Relaxed structures: Nb4GaS8

In Nb4GaS8, every S atom was replaced by O or Te. Each began in the structure of Nb4GaS8, and the atoms and the lattice relaxed within its symmetry.

Nb4GaO8 (F-43m), relaxed in PBEsol (VASP):
{"group": "F-43m", "cell": {"a": 8.485}, "sites": [["Ga", "4a", 0, 0, 0], ["Nb", "16e", 0.1124, 0.1124, 0.3876], ["O", "16e", 0.1274, 0.1274, 0.6274], ["O", "16e", 0.1284, 0.1284, 0.1284]]}

Nb4GaO8 (F-43m), relaxed in TM (VASP):
{"group": "F-43m", "cell": {"a": 8.522}, "sites": [["Ga", "4a", 0, 0, 0], ["Nb", "16e", 0.1118, 0.1118, 0.3882], ["O", "16e", 0.1283, 0.1283, 0.1283], ["O", "16e", 0.1285, 0.1285, 0.6285]]}

Nb4GaTe8 (F-43m), relaxed in PBEsol (VASP):
{"group": "F-43m", "cell": {"a": 11.078}, "sites": [["Ga", "4a", 0, 0, 0], ["Nb", "16e", 0.1001, 0.1001, 0.3999], ["Te", "16e", 0.1373, 0.1373, 0.1373], ["Te", "16e", 0.1383, 0.1383, 0.6383]]}

Nb4GaTe8 (F-43m), relaxed in TM (VASP):
{"group": "F-43m", "cell": {"a": 11.109}, "sites": [["Ga", "4a", 0, 0, 0], ["Nb", "16e", 0.0999, 0.0999, 0.4001], ["Te", "16e", 0.1368, 0.1368, 0.1368], ["Te", "16e", 0.1382, 0.1382, 0.6382]]}
